Computed properties of Pd2Cl3F5 (Cm)

Pd2Cl3F5 was derived from PdF4 (Fdd2) by replacing 37.5% of the F by Cl in an ordered pattern.

r2SCAN: meta-GGA DFT (our DFT code), gave the structure
HSE06: hybrid DFT (VASP), at the r2SCAN geometry
PBEsol: plane-wave DFT (our DFT code), relaxed for itself
PET-MAD-S 1.6: machine-learned potential, relaxed for itself

Computing times, on virtual CPUs of a shared AMD EPYC server
Method | k-points | One run
r2SCAN (our DFT code) | 7×7×7 | 3.1 min on 1 CPU
PBEsol (our DFT code) | 7×7×7 | 1.7 min on 1 CPU
HSE06 (VASP) | 4×4×4 | not given
PET-MAD-S 1.6 | n/a | under 1 s on 1 CPU
PBEsol+DMFT (w2dynamics) | 6×6×6 | not given
One run is the wall time to compute the 10-atom cell from scratch, at fixed geometry with those k-points, plus any analysis of its bands, orbitals and charges, which differs between methods. DMFT's k-points and times are for primitive cells, which can have fewer atoms, and one run covers its bands and all the iterations of its loop.

The density of states is a broadened average over interpolated bands, and can be 20% or more from the value at the Fermi level itself.

Monoclinic, Cm (No. 8), with a = 9.479 Å, b = 6.788 Å, c = 6.800 Å, β = 132.5°
Cl 2a (0.779, 0, 0.523), 2a (0.245, 0, 0.006), 2a (0.177, 0, 0.447)
F 4b (0.007, 0.306, 0.561), 2a (0.788, 0, 0.002), 4b (0.000, 0.294, 0.970)
Pd 2a (0.995, 0, 0.968), 2a (0.502, 0, 0.747)

Property | Method and value
Band gap (eV) | r2SCAN gives 0.21, HSE06 gives 1.31, PBEsol gives 0.00
Formation energy (eV/atom) | r2SCAN gives −0.988, PBEsol gives −0.850, PET-MAD-S 1.6 gives −0.994
Volume per atom (Å³) | r2SCAN gives 16.13, PBEsol gives 15.81, PET-MAD-S 1.6 gives 16.16
Bulk modulus (GPa) | PET-MAD-S 1.6 gives 44
Density of states within 0.4 eV of E_F (states/eV per atom) | PBEsol gives 0.67

r2SCAN+SOC in our DFT code has no result, as its electronic state failed the program's own checks. Dynamical mean-field theory (PBEsol+DMFT in w2dynamics; U = 5.2 eV and J = 0.7 eV on Pd d; a static U of 4 eV on Cl p and 12 eV on F p) describes the paramagnet at 600 K. Such results depend on U and J, and a gap is typically 0.6 eV off. The paramagnet is an insulator, whose states are 14% Pd d just below the gap and 56% just above. It has a gap of about 0.7 eV and no large unscreened d moment.

At 0 K, r2SCAN finds no imaginary vibration at the zone centre. Its r2SCAN energy of mixing from PdF4 and PdCl4 in the I41md structure is +16 meV/atom.